Relaxed structures: ZnS

Films of ZnS with (11-20) faces were cut to different thicknesses. Each has the bulk's composition, and bare surfaces. The in-plane lattice was held at the bulk's, and all atoms relaxed.

ZnS (R3m), relaxed in LDA (VASP):
{"group": "R3m", "cell": {"a": 3.746, "c": 27.643}, "sites": [["S", "3a", 0, 0, 0.0832], ["S", "3a", 0, 0, 0.3054], ["S", "3a", 0, 0, 0.5278], ["Zn", "3a", 0, 0, 0.2224], ["Zn", "3a", 0, 0, 0.4446], ["Zn", "3a", 0, 0, 0]]}

The (11-20) surface of ZnS (R3m), 5.6 Å film, relaxed in LDA (VASP):
18
Lattice="9.4698 0.0024 0 -1.4826 6.3148 0 0 0 16.7342" pbc="T T F"
S 5.435 0.219 6.382
S 1.47 3.52 6.38
S 7.468 5.168 6.356
Zn -0.696 3.457 6.881
Zn 5.332 4.852 6.861
Zn 1.988 5.625 6.859
S 2.193 0.463 8.367
Zn 5.864 1.309 8.367
S 8.136 1.859 8.367
Zn 2.366 2.781 8.367
S 4.658 3.284 8.367
Zn 7.928 6.215 8.367
Zn -0.696 3.457 9.853
Zn 5.332 4.852 9.873
Zn 1.988 5.625 9.876
S 5.435 0.219 10.352
S 1.47 3.52 10.354
S 7.468 5.168 10.378

The (11-20) surface of ZnS (R3m), 7.5 Å film, relaxed in LDA (VASP):
24
Lattice="9.4698 0.0024 0 -1.4826 6.3148 0 0 0 18.6013" pbc="T T F"
S 7.474 5.147 6.314
S 5.452 0.197 6.365
S 1.465 3.567 6.361
Zn 5.361 4.861 6.921
Zn 2.012 5.641 6.935
Zn -0.673 3.489 6.969
Zn 7.939 6.267 8.243
Zn 5.914 1.351 8.265
Zn 2.423 2.774 8.257
S 2.199 0.477 8.391
S 8.163 1.889 8.419
S 4.683 3.295 8.389
S 5.425 0.138 10.212
S 1.458 3.635 10.21
S 7.422 5.047 10.182
Zn 5.173 4.508 10.336
Zn 1.682 5.932 10.344
Zn 8.68 3.109 10.358
Zn 0.068 0.332 11.632
Zn 6.102 1.704 11.68
Zn 2.753 2.484 11.666
S 2.206 0.41 12.24
S 4.71 3.354 12.236
S 8.215 1.989 12.287
